Relaxed structures from a DFT study of interstitial Si in C (Fd-3m)

They can include metastable forms and reference structures, such as a clean host or a free molecule. Learned potentials proposed many of the starting structures, and made any amorphous part.

A periodic cell (C128Si, charge -2), relaxed in DD-RSH-CAM:
129
Lattice="7.1195 -7.1195 0 7.1195 0 7.1195 0 -7.1195 7.1195" pbc="T T T"
C 6.671 -5.819 1.326
C 4.888 -4.043 1.325
C 3.112 -2.255 1.333
C 1.335 -0.472 1.331
C 7.539 -8.491 2.202
C 5.769 -6.71 2.211
C 3.981 -4.934 2.211
C 2.213 -3.14 2.219
C 6.659 -7.593 3.103
C 4.888 -5.819 3.102
C 8.449 -5.816 3.113
C 3.123 -4.065 3.08
C 6.68 -4.04 3.104
C 4.924 -2.274 3.079
C 1.288 -2.237 3.072
C 3.096 -0.467 3.098
C 9.212 -8.4 3.874
C 4.088 -3.264 3.881
C 7.542 -10.265 3.999
C 5.77 -8.484 3.997
C 3.995 -6.704 3.997
C 7.533 -6.694 4.006
C 2.212 -4.926 4.004
C 5.792 -4.945 3.999
C 5.087 -0.469 4.84
C 6.66 -9.373 4.89
C 4.885 -7.593 4.888
C 8.41 -7.565 4.888
C 3.111 -5.811 4.889
C 6.664 -5.814 4.886
C 10.226 -5.832 4.926
C 1.286 -4.074 4.908
C 4.925 -4.065 4.871
C 8.46 -4.041 4.889
C 6.72 -2.27 4.874
Si 3.112 -2.241 4.905
C 4.522 -1.486 5.657
C 7.537 -12.062 5.773
C 5.77 -10.267 5.78
C 3.997 -8.484 5.779
C 7.542 -8.483 5.781
C 2.224 -6.702 5.779
C 5.771 -6.702 5.78
C 9.249 -6.614 5.84
C 3.999 -4.924 5.774
C 7.545 -4.912 5.786
C 5.866 -3.194 5.781
C 9.208 -10.391 5.863
C 10.421 -8.258 6.033
C 6.658 -11.161 6.671
C 4.885 -9.376 6.67
C 8.407 -9.377 6.699
C 3.112 -7.593 6.67
C 6.657 -7.59 6.674
C 1.335 -5.813 6.672
C 4.885 -5.811 6.669
C 8.385 -5.754 6.679
C 11.998 -5.827 6.667
C 6.697 -4.052 6.661
C 3.096 -4.045 6.677
C 10.227 -4.035 6.674
C 5.091 -2.304 6.672
C 8.461 -2.254 6.671
C 6.701 -0.468 6.675
C 9.995 -7.366 6.898
C 11.128 -10.22 7.516
C 7.574 -13.823 7.56
C 5.77 -12.053 7.554
C 9.35 -12.049 7.572
C 3.995 -10.267 7.56
C 7.532 -10.258 7.569
C 2.224 -8.484 7.562
C 5.771 -8.484 7.561
C 12.949 -8.493 7.575
C 3.998 -6.702 7.561
C 7.523 -6.686 7.578
C 11.075 -6.657 7.606
C 5.773 -4.917 7.559
C 9.317 -4.905 7.571
C 7.565 -3.144 7.562
C 9.247 -8.422 7.651
C 8.45 -11.151 8.448
C 10.226 -9.337 8.431
C 11.998 -7.598 8.436
C 4.882 -4.022 8.441
C 6.663 -9.378 8.45
C 4.885 -7.595 8.453
C 8.382 -7.584 8.511
C 3.109 -5.812 8.451
C 6.648 -5.806 8.458
C 10.222 -5.789 8.474
C 8.448 -4.022 8.457
C 6.679 -2.244 8.454
C 9.351 -13.811 9.333
C 7.563 -12.045 9.338
C 11.12 -12.042 9.34
C 5.791 -10.265 9.319
C 9.347 -10.257 9.328
C 12.893 -10.26 9.335
C 4 -8.49 9.34
C 11.114 -8.477 9.332
C 5.772 -6.705 9.347
C 7.549 -4.918 9.346
C 7.544 -8.478 9.352
C 9.316 -6.692 9.359
C 10.231 -11.154 10.229
C 8.46 -9.374 10.223
C 12.004 -9.371 10.224
C 6.696 -7.602 10.213
C 10.226 -7.589 10.228
C 4.881 -5.821 10.242
C 8.447 -5.807 10.242
C 6.657 -4.031 10.232
C 9.347 -12.055 11.125
C 12.892 -12.048 11.123
C 7.585 -10.273 11.11
C 11.118 -10.265 11.117
C 5.864 -8.482 11.07
C 9.344 -8.483 11.117
C 7.565 -6.701 11.12
C 11.127 -13.865 11.161
C 12.003 -11.158 12.012
C 10.23 -9.375 12.008
C 8.461 -7.593 12.009
C 6.679 -5.81 12.019
C 12.948 -13.808 12.889
C 11.115 -12.051 12.906
C 9.343 -10.267 12.901
C 7.58 -8.486 12.897

A periodic cell (C128Si, charge +4), relaxed in DD-RSH-CAM:
129
Lattice="7.1195 -7.1195 0 7.1195 0 7.1195 0 -7.1195 7.1195" pbc="T T T"
C 6.53 -5.791 1.328
C 4.869 -4.004 1.331
C 3.114 -2.248 1.333
C 1.327 -0.588 1.339
C 7.534 -8.498 2.239
C 5.737 -6.701 2.237
C 3.985 -4.902 2.218
C 2.214 -3.131 2.219
C 6.658 -7.579 3.115
C 4.869 -5.789 3.116
C 3.106 -4.013 3.107
C 1.33 -2.249 3.118
C 4.889 -2.233 3.113
C 8.446 -5.802 3.246
C 6.62 -3.966 3.154
C 3.158 -0.503 3.16
C 7.548 -10.243 3.996
C 5.766 -8.467 4.004
C 9.331 -8.479 4.016
C 3.991 -6.685 3.997
C 7.533 -6.703 4.035
C 2.214 -4.901 3.988
C 5.759 -4.906 4.013
C 3.995 -3.124 3.996
C 6.665 -9.352 4.888
C 4.884 -7.571 4.889
C 8.45 -7.581 4.906
C 3.114 -5.787 4.871
C 6.658 -5.789 4.905
C 10.233 -5.797 4.905
C 1.33 -4.002 4.87
C 4.889 -4.007 4.887
C 8.442 -4.005 4.904
C 3.114 -2.232 4.888
C 6.664 -2.232 4.888
C 4.889 -0.457 4.889
C 7.534 -12 5.741
C 2.231 -6.697 5.742
C 5.766 -10.236 5.773
C 9.332 -10.223 5.76
C 3.995 -8.466 5.774
C 7.548 -8.46 5.78
C 11.115 -8.459 5.78
C 5.774 -6.686 5.78
C 9.334 -6.682 5.788
C 4.012 -4.904 5.76
C 7.554 -4.903 5.788
C 5.778 -3.123 5.779
C 1.327 -5.781 6.531
C 3.158 -3.961 6.617
C 6.621 -0.498 6.622
C 6.658 -11.125 6.661
C 4.883 -9.351 6.669
C 8.45 -9.334 6.659
C 3.108 -7.574 6.665
C 6.667 -7.569 6.671
C 10.226 -7.571 6.67
C 4.902 -5.787 6.661
C 8.446 -5.792 6.673
C 11.989 -5.795 6.66
C 6.668 -4.012 6.669
C 10.222 -4.014 6.671
C 4.889 -2.231 6.664
C 8.442 -2.247 6.662
C 7.46 -13.883 7.474
C 5.737 -12.002 7.539
C 9.423 -11.921 7.455
C 7.533 -10.205 7.537
C 2.231 -8.496 7.543
C 4.029 -6.699 7.541
C 3.991 -10.243 7.555
C 11.131 -10.224 7.56
C 5.774 -8.46 7.554
C 9.334 -8.452 7.557
C 12.879 -8.475 7.562
C 7.555 -6.681 7.559
C 11.105 -6.681 7.558
C 5.784 -4.902 7.558
C 9.332 -4.903 7.56
C 7.554 -3.13 7.559
Si 8.457 -12.911 8.449
C 8.446 -10.995 8.438
C 10.233 -9.335 8.443
C 8.446 -7.566 8.447
C 11.989 -7.58 8.445
C 3.243 -5.792 8.448
C 6.671 -5.792 8.448
C 10.221 -5.792 8.448
C 4.902 -4.004 8.444
C 8.446 -4.017 8.448
C 6.658 -2.248 8.445
C 6.658 -9.335 8.45
C 4.902 -7.579 8.452
C 5.759 -10.227 9.334
C 12.894 -10.243 9.342
C 4.012 -8.479 9.336
C 7.554 -8.453 9.336
C 11.11 -8.46 9.342
C 5.784 -6.682 9.338
C 9.332 -6.68 9.336
C 7.555 -4.903 9.336
C 9.423 -13.903 9.44
C 11.148 -12.004 9.355
C 7.458 -11.938 9.422
C 9.35 -10.206 9.353
C 10.227 -11.129 10.231
C 12.003 -9.352 10.227
C 8.442 -9.336 10.234
C 6.668 -7.571 10.227
C 10.222 -7.569 10.225
C 4.902 -5.796 10.235
C 8.446 -5.791 10.222
C 6.667 -4.014 10.225
C 11.131 -13.799 11.135
C 12.894 -12.017 11.116
C 7.558 -10.227 11.132
C 11.115 -10.238 11.121
C 5.778 -8.46 11.117
C 9.336 -8.46 11.116
C 7.554 -6.681 11.109
C 9.35 -12.006 11.153
C 12.003 -11.132 12.007
C 10.222 -9.352 12.008
C 8.442 -7.578 11.991
C 6.658 -5.794 11.991
C 12.879 -13.797 12.883
C 11.111 -12.017 12.899
C 9.336 -10.243 12.9
C 7.558 -8.475 12.883

A periodic cell (C128Si, charge +3, net moment 1 μB), relaxed in DD-RSH-CAM:
129
Lattice="7.1195 -7.1195 0 7.1195 0 7.1195 0 -7.1195 7.1195" pbc="T T T"
C 6.503 -5.723 1.288
C 4.852 -3.991 1.319
C 3.114 -2.247 1.332
C 1.356 -0.565 1.359
C 7.546 -8.493 2.236
C 5.747 -6.674 2.225
C 3.982 -4.898 2.214
C 2.215 -3.133 2.218
C 6.673 -7.568 3.106
C 4.871 -5.783 3.112
C 3.105 -4.015 3.109
C 6.597 -3.943 3.133
C 1.336 -2.253 3.12
C 4.888 -2.232 3.114
C 3.209 -0.554 3.173
C 8.619 -5.969 3.306
C 7.55 -10.245 3.996
C 5.769 -8.459 3.99
C 9.348 -8.501 4.029
C 3.99 -6.682 3.994
C 7.569 -6.725 4.036
C 2.213 -4.903 3.992
C 5.766 -4.903 4
C 3.998 -3.131 4.002
C 6.664 -9.345 4.877
C 4.886 -7.567 4.881
C 8.455 -7.602 4.917
C 3.109 -5.789 4.879
C 6.677 -5.79 4.884
C 10.256 -5.802 4.916
C 1.328 -4.008 4.877
C 4.889 -4.014 4.892
C 8.444 -4.024 4.884
C 3.119 -2.25 4.902
C 6.67 -2.234 4.893
C 4.907 -0.464 4.903
C 7.535 -12.002 5.749
C 5.759 -10.228 5.754
C 9.33 -10.237 5.774
C 3.994 -8.462 5.766
C 7.551 -8.461 5.776
C 11.121 -8.467 5.788
C 2.225 -6.692 5.756
C 5.779 -6.681 5.769
C 9.342 -6.69 5.791
C 4.002 -4.907 5.772
C 7.558 -4.906 5.777
C 5.78 -3.126 5.782
C 6.643 -11.109 6.636
C 8.443 -9.327 6.648
C 1.323 -5.783 6.587
C 11.981 -5.789 6.647
C 3.134 -3.987 6.649
C 4.879 -9.345 6.659
C 3.109 -7.575 6.662
C 6.667 -7.565 6.662
C 10.229 -7.575 6.673
C 4.9 -5.79 6.661
C 8.448 -5.795 6.669
C 6.671 -4.016 6.666
C 10.219 -4.014 6.662
C 4.892 -2.235 6.671
C 8.445 -2.245 6.662
C 6.645 -0.476 6.652
C 7.515 -13.814 7.493
C 5.703 -11.988 7.498
C 9.352 -11.975 7.486
C 3.98 -10.237 7.546
C 7.52 -10.172 7.497
C 2.232 -8.489 7.544
C 5.769 -8.449 7.545
C 4.021 -6.7 7.543
C 11.122 -10.236 7.566
C 9.332 -8.454 7.556
C 12.89 -8.468 7.567
C 7.555 -6.68 7.554
C 11.106 -6.68 7.556
C 5.783 -4.904 7.556
C 9.332 -4.904 7.555
C 7.557 -3.13 7.557
C 8.381 -10.974 8.403
C 6.645 -9.318 8.438
C 10.225 -9.343 8.444
C 8.444 -7.566 8.445
C 11.996 -7.571 8.445
C 6.672 -5.793 8.446
C 10.22 -5.791 8.445
C 4.899 -4.011 8.445
C 8.447 -4.018 8.446
C 6.665 -2.245 8.447
C 4.901 -7.579 8.451
C 3.217 -5.82 8.47
Si 8.406 -12.869 8.719
C 7.263 -11.737 9.187
C 5.732 -10.199 9.336
C 9.325 -10.216 9.343
C 12.895 -10.244 9.339
C 4.031 -8.498 9.343
C 7.551 -8.45 9.333
C 11.109 -8.458 9.338
C 5.785 -6.683 9.337
C 9.332 -6.68 9.334
C 7.556 -4.904 9.335
C 11.144 -12.015 9.353
C 9.5 -13.974 9.476
C 10.221 -11.141 10.224
C 12.003 -9.35 10.22
C 8.438 -9.338 10.231
C 6.67 -7.57 10.228
C 10.221 -7.568 10.224
C 4.906 -5.802 10.238
C 8.446 -5.792 10.224
C 6.668 -4.015 10.224
C 11.154 -13.817 11.148
C 12.896 -12.018 11.115
C 7.555 -10.234 11.12
C 11.109 -10.239 11.109
C 5.785 -8.464 11.121
C 9.333 -8.459 11.114
C 7.555 -6.68 11.112
C 9.377 -12.041 11.156
C 11.998 -11.131 11.996
C 10.22 -9.353 12
C 8.444 -7.574 11.999
C 6.662 -5.793 11.997
C 12.892 -13.797 12.895
C 11.112 -12.021 12.895
C 9.332 -10.248 12.888
C 7.56 -8.467 12.894

A periodic cell (C128Si), relaxed in DD-RSH-CAM:
129
Lattice="7.1195 -7.1195 0 7.1195 0 7.1195 0 -7.1195 7.1195" pbc="T T T"
C 6.671 -5.817 1.327
C 4.892 -4.038 1.323
C 3.112 -2.253 1.327
C 1.333 -0.473 1.33
C 7.544 -8.487 2.206
C 5.774 -6.71 2.214
C 3.991 -4.939 2.205
C 2.221 -3.142 2.216
C 6.662 -7.593 3.105
C 4.892 -5.823 3.102
C 8.449 -5.812 3.109
C 3.127 -4.08 3.065
C 6.678 -4.04 3.104
C 4.925 -2.272 3.07
C 1.303 -2.238 3.083
C 3.101 -0.45 3.085
C 9.234 -8.377 3.893
C 4.106 -3.291 3.853
C 7.551 -10.262 4.003
C 5.774 -8.483 3.999
C 4 -6.706 3.999
C 7.533 -6.688 4.001
C 2.22 -4.931 4.002
C 5.796 -4.949 3.998
Si 3.119 -2.314 4.85
C 5.038 -0.441 4.844
C 6.665 -9.372 4.892
C 4.889 -7.594 4.89
C 8.406 -7.556 4.881
C 3.111 -5.82 4.889
C 6.666 -5.814 4.887
C 10.223 -5.805 4.906
C 1.298 -4.071 4.907
C 4.926 -4.079 4.87
C 8.454 -4.033 4.889
C 6.705 -2.266 4.879
C 4.473 -1.502 5.635
C 7.542 -12.06 5.777
C 5.774 -10.263 5.781
C 4 -8.483 5.78
C 7.549 -8.481 5.784
C 2.221 -6.706 5.782
C 5.774 -6.704 5.781
C 9.24 -6.604 5.798
C 3.999 -4.936 5.776
C 7.546 -4.911 5.783
C 5.844 -3.196 5.779
C 9.223 -10.389 5.887
C 10.392 -8.255 6.064
C 6.662 -11.158 6.671
C 4.888 -9.373 6.67
C 8.404 -9.389 6.707
C 3.113 -7.595 6.67
C 6.66 -7.591 6.674
C 1.331 -5.818 6.673
C 4.887 -5.816 6.67
C 8.399 -5.758 6.679
C 12.005 -5.808 6.668
C 3.096 -4.069 6.695
C 6.691 -4.048 6.666
C 10.228 -4.025 6.673
C 5.036 -2.318 6.687
C 8.457 -2.252 6.671
C 6.689 -0.47 6.673
C 10.025 -7.338 6.891
C 11.121 -10.258 7.547
C 7.567 -13.825 7.561
C 9.344 -12.062 7.579
C 5.776 -12.045 7.556
C 4 -10.262 7.559
C 7.532 -10.264 7.576
C 2.222 -8.482 7.56
C 5.773 -8.483 7.561
C 9.246 -8.468 7.65
C 12.93 -8.49 7.574
C 3.998 -6.704 7.561
C 7.531 -6.689 7.573
C 11.105 -6.639 7.612
C 5.775 -4.922 7.559
C 9.327 -4.901 7.57
C 7.563 -3.142 7.561
C 6.666 -9.376 8.45
C 12 -7.596 8.445
C 4.888 -4.028 8.449
C 8.449 -11.156 8.452
C 10.224 -9.358 8.453
C 4.887 -7.593 8.45
C 8.403 -7.581 8.5
C 3.111 -5.814 8.453
C 6.655 -5.805 8.459
C 10.228 -5.785 8.475
C 8.448 -4.021 8.456
C 6.676 -2.249 8.454
C 9.346 -13.807 9.327
C 7.561 -12.045 9.339
C 11.119 -12.041 9.342
C 5.796 -10.263 9.317
C 9.339 -10.263 9.339
C 12.896 -10.26 9.341
C 4 -8.487 9.333
C 11.113 -8.479 9.341
C 5.775 -6.703 9.344
C 7.555 -4.917 9.346
C 7.548 -8.48 9.35
C 9.328 -6.693 9.358
C 10.231 -11.152 10.23
C 8.455 -9.373 10.228
C 12.007 -9.371 10.229
C 6.69 -7.596 10.217
C 10.227 -7.59 10.235
C 4.888 -5.812 10.238
C 8.449 -5.808 10.241
C 6.666 -4.03 10.233
C 11.124 -13.831 11.132
C 9.339 -12.041 11.118
C 12.896 -12.04 11.124
C 7.575 -10.27 11.112
C 11.117 -10.261 11.119
C 5.84 -8.482 11.075
C 9.341 -8.484 11.12
C 7.564 -6.702 11.121
C 12.006 -11.15 12.011
C 10.232 -9.372 12.01
C 8.457 -7.593 12.01
C 6.678 -5.807 12.016
C 12.935 -13.799 12.897
C 11.114 -12.037 12.903
C 9.34 -10.261 12.899
C 7.573 -8.485 12.898
